Relaxed structures: Mg6GeO8

Biaxial strain was applied to Mg6GeO8 in the (001) plane. Positive strain is tensile. Indices refer to the conventional cell of the ordered crystal (Fm-3m). The atoms and the rest of the lattice relaxed, so that the only stress is the imposed one.

Mg6GeO8 (Fm-3m), relaxed in HSE06 (VASP):
{"group": "Fm-3m", "cell": {"a": 8.379}, "sites": [["Ge", "4a", 0, 0, 0], ["Mg", "24d", 0, 0.25, 0.25], ["O", "8c", 0.25, 0.25, 0.25], ["O", "24e", 0, 0, 0.227]]}

Mg6GeO8 (Fm-3m), -1.6% biaxial strain in the (001) plane, relaxed in HSE06 (VASP):
{"group": "I4/mmm", "cell": {"a": 5.83, "c": 8.474}, "sites": [["Ge", "2a", 0, 0, 0], ["Mg", "4c", 0, 0.5, 0], ["Mg", "8f", 0.25, 0.25, 0.25], ["O", "4d", 0, 0.5, 0.25], ["O", "4e", 0, 0, 0.2253], ["O", "8h", 0.2292, 0.2292, 0]]}

Mg6GeO8 (Fm-3m), -1.6% biaxial strain in the (001) plane, relaxed in PBEsol (GPAW):
{"group": "I4/mmm", "cell": {"a": 5.856, "c": 8.508}, "sites": [["Ge", "2a", 0, 0, 0], ["Mg", "4c", 0, 0.5, 0], ["Mg", "8f", 0.25, 0.25, 0.25], ["O", "4d", 0, 0.5, 0.25], ["O", "4e", 0, 0, 0.2265], ["O", "8h", 0.2307, 0.2307, 0]]}

Mg6GeO8 (Fm-3m), -1.6% biaxial strain in the (001) plane, relaxed in r2SCAN (VASP):
{"group": "I4/mmm", "cell": {"a": 5.825, "c": 8.462}, "sites": [["Ge", "2a", 0, 0, 0], ["Mg", "4c", 0, 0.5, 0], ["Mg", "8f", 0.25, 0.25, 0.25], ["O", "4d", 0, 0.5, 0.25], ["O", "4e", 0, 0, 0.2264], ["O", "8h", 0.2304, 0.2304, 0]]}

Mg6GeO8 (Fm-3m), -0.8% biaxial strain in the (001) plane, relaxed in HSE06 (VASP):
{"group": "I4/mmm", "cell": {"a": 5.877, "c": 8.425}, "sites": [["Ge", "2a", 0, 0, 0], ["Mg", "4c", 0, 0.5, 0], ["Mg", "8f", 0.25, 0.25, 0.25], ["O", "4d", 0, 0.5, 0.25], ["O", "4e", 0, 0, 0.2262], ["O", "8h", 0.2281, 0.2281, 0]]}

Mg6GeO8 (Fm-3m), -0.8% biaxial strain in the (001) plane, relaxed in PBEsol (GPAW):
{"group": "I4/mmm", "cell": {"a": 5.903, "c": 8.461}, "sites": [["Ge", "2a", 0, 0, 0], ["Mg", "4c", 0, 0.5, 0], ["Mg", "8f", 0.25, 0.25, 0.25], ["O", "4d", 0, 0.5, 0.25], ["O", "4e", 0, 0, 0.2274], ["O", "8h", 0.2295, 0.2295, 0]]}

Mg6GeO8 (Fm-3m), -0.8% biaxial strain in the (001) plane, relaxed in r2SCAN (VASP):
{"group": "I4/mmm", "cell": {"a": 5.872, "c": 8.416}, "sites": [["Ge", "2a", 0, 0, 0], ["Mg", "4c", 0, 0.5, 0], ["Mg", "8f", 0.25, 0.25, 0.25], ["O", "4d", 0, 0.5, 0.25], ["O", "4e", 0, 0, 0.2273], ["O", "8h", 0.2292, 0.2292, 0]]}

Mg6GeO8 (Fm-3m), +0.8% biaxial strain in the (001) plane, relaxed in HSE06 (VASP):
{"group": "I4/mmm", "cell": {"a": 5.972, "c": 8.334}, "sites": [["Ge", "2a", 0, 0, 0], ["Mg", "4c", 0, 0.5, 0], ["Mg", "8f", 0.25, 0.25, 0.25], ["O", "4d", 0, 0.5, 0.25], ["O", "4e", 0, 0, 0.2278], ["O", "8h", 0.2259, 0.2259, 0]]}

Mg6GeO8 (Fm-3m), +0.8% biaxial strain in the (001) plane, relaxed in PBEsol (GPAW):
{"group": "I4/mmm", "cell": {"a": 5.999, "c": 8.373}, "sites": [["Ge", "2a", 0, 0, 0], ["Mg", "4c", 0, 0.5, 0], ["Mg", "8f", 0.25, 0.25, 0.25], ["O", "4d", 0, 0.5, 0.25], ["O", "4e", 0, 0, 0.2291], ["O", "8h", 0.2271, 0.2271, 0]]}

Mg6GeO8 (Fm-3m), +0.8% biaxial strain in the (001) plane, relaxed in r2SCAN (VASP):
{"group": "I4/mmm", "cell": {"a": 5.967, "c": 8.329}, "sites": [["Ge", "2a", 0, 0, 0], ["Mg", "4c", 0, 0.5, 0], ["Mg", "8f", 0.25, 0.25, 0.25], ["O", "4d", 0, 0.5, 0.25], ["O", "4e", 0, 0, 0.2288], ["O", "8h", 0.227, 0.227, 0]]}

Mg6GeO8 (Fm-3m), +1.6% biaxial strain in the (001) plane, relaxed in HSE06 (VASP):
{"group": "I4/mmm", "cell": {"a": 6.02, "c": 8.291}, "sites": [["Ge", "2a", 0, 0, 0], ["Mg", "4c", 0, 0.5, 0], ["Mg", "8f", 0.25, 0.25, 0.25], ["O", "4d", 0, 0.5, 0.25], ["O", "4e", 0, 0, 0.2285], ["O", "8h", 0.2248, 0.2248, 0]]}

Mg6GeO8 (Fm-3m), +1.6% biaxial strain in the (001) plane, relaxed in PBEsol (GPAW):
{"group": "I4/mmm", "cell": {"a": 6.046, "c": 8.331}, "sites": [["Ge", "2a", 0, 0, 0], ["Mg", "4c", 0, 0.5, 0], ["Mg", "8f", 0.25, 0.25, 0.25], ["O", "4d", 0, 0.5, 0.25], ["O", "4e", 0, 0, 0.2299], ["O", "8h", 0.226, 0.226, 0]]}

Mg6GeO8 (Fm-3m), +1.6% biaxial strain in the (001) plane, relaxed in r2SCAN (VASP):
{"group": "I4/mmm", "cell": {"a": 6.014, "c": 8.287}, "sites": [["Ge", "2a", 0, 0, 0], ["Mg", "4c", 0, 0.5, 0], ["Mg", "8f", 0.25, 0.25, 0.25], ["O", "4d", 0, 0.5, 0.25], ["O", "4e", 0, 0, 0.2296], ["O", "8h", 0.2258, 0.2258, 0]]}

Mg6GeO8 (Fm-3m), +1.6% biaxial strain in the (001) plane, other dimensions held, relaxed in HSE06 (VASP):
{"group": "I4/mmm", "cell": {"a": 6.02, "c": 8.379}, "sites": [["Ge", "2a", 0, 0, 0], ["Mg", "4c", 0, 0.5, 0], ["Mg", "8f", 0.25, 0.25, 0.25], ["O", "4d", 0, 0.5, 0.25], ["O", "4e", 0, 0, 0.227], ["O", "8h", 0.2248, 0.2248, 0]]}

Mg6GeO8 (Fm-3m), +1.6% biaxial strain in the (001) plane, other dimensions held, relaxed in PBEsol (GPAW):
{"group": "I4/mmm", "cell": {"a": 6.046, "c": 8.416}, "sites": [["Ge", "2a", 0, 0, 0], ["Mg", "4c", 0, 0.5, 0], ["Mg", "8f", 0.25, 0.25, 0.25], ["O", "4d", 0, 0.5, 0.25], ["O", "4e", 0, 0, 0.2283], ["O", "8h", 0.226, 0.226, 0]]}

Mg6GeO8 (Fm-3m), +1.6% biaxial strain in the (001) plane, other dimensions held, relaxed in r2SCAN (VASP):
{"group": "I4/mmm", "cell": {"a": 6.014, "c": 8.371}, "sites": [["Ge", "2a", 0, 0, 0], ["Mg", "4c", 0, 0.5, 0], ["Mg", "8f", 0.25, 0.25, 0.25], ["O", "4d", 0, 0.5, 0.25], ["O", "4e", 0, 0, 0.2281], ["O", "8h", 0.2259, 0.2259, 0]]}
